Computed properties of W2NbCN2 (Imm2)

W2NbCN2 was derived from Ta2NbCN2 (Imm2; itself made from TaN by substitution) by replacing Ta by W.

How was it computed?
r2SCAN: meta-GGA DFT, gave the structure
HSE06: hybrid DFT, relaxed for itself

Computing times, on virtual CPUs of a shared AMD EPYC server
Method | k-points | One run
r2SCAN | 8×8×8 | 2.3 min on 1 CPU
r2SCAN+SOC | 8×8×8 | 2.2 min on 2 CPUs
HSE06 | 8×8×8 | 67 s on 12 CPUs
PBEsol+DMFT (w2dynamics) | 8×8×8 | not given
One run is the wall time to compute the 12-atom cell from scratch, at fixed geometry with those k-points, plus any analysis of its bands, orbitals and charges, which differs between methods. DMFT's k-points and times are for primitive cells, which can have fewer atoms, and one run covers its bands and all the iterations of its loop.

The formation energy's elemental references include diamond-cubic C. The resistivity is only the part that phonons cause in a perfect, ordered crystal, by the Boltzmann equation with harmonic phonons and no thermal expansion. In tests, half of 74 compounds measured 1.1 to 2 times r2SCAN's value, or 1.2 to 2.1 times PBEsol's, in part from their defects. A quarter measured more, carbides often several times as much, and a few about a third less than was computed. Spin-orbit coupling is left out, and can matter with W: in tests with Ta, W, Re, Ir and Pt, leaving it out put the resistivity 4 to 36% low. The mean over directions is the inverse of the mean conductivity, and is near a polycrystal's value. HSE06 tends to make a metal's bands too wide and its moments too large, so a GGA is often nearer to measurement.

What does the calculation predict?
Property | r2SCAN | HSE06
Formation energy (eV/atom) | −0.482 | −0.398
Volume per atom (Å³) | 11.17 | 11.00
Resistivity from phonons at 300 K (mean over directions), in μΩ cm | 26.9 | n/a

It has no band gap in r2SCAN, and the states at the Fermi level are mainly W d. It has none in HSE06 either. The machine-learned potential SevenNet-0 has no result, as it relaxes the crystal to another structure. Dynamical mean-field theory (PBEsol+DMFT in w2dynamics; U = 3.1 eV and J = 0.48 eV on Nb d; a static U of 6 eV on N p) describes the paramagnet at 600 K. Such results depend on U and J, and some true Mott insulators stay metals. The paramagnet is a Fermi liquid. It has a mass enhancement of 1.0 and no large unscreened d moment.

What is known of its stability?
At 0 K, r2SCAN finds no imaginary vibration in a supercell of 96 atoms.

Where are the atoms?
The crystal is orthorhombic (Imm2). Its primitive cell in POSCAR format:
W2NbCN2
1.0
-2.8719 4.5877 2.5438
2.8719 -4.5877 2.5438
2.8719 4.5877 -2.5438
C N Nb W
2 4 2 4
Direct
0.6358 0.3955 0.7596
0.6358 0.8762 0.2404
0.2536 0.8129 0.944
0.8689 0.8129 0.5593
0.2536 0.3096 0.4407
0.8689 0.3096 0.056
0.5883 0.2511 0.3372
0.9139 0.2511 0.6628
0.2421 0.0115 0.7694
0.2421 0.4728 0.2306
0.582 0.7484 0.8336
0.9148 0.7484 0.1664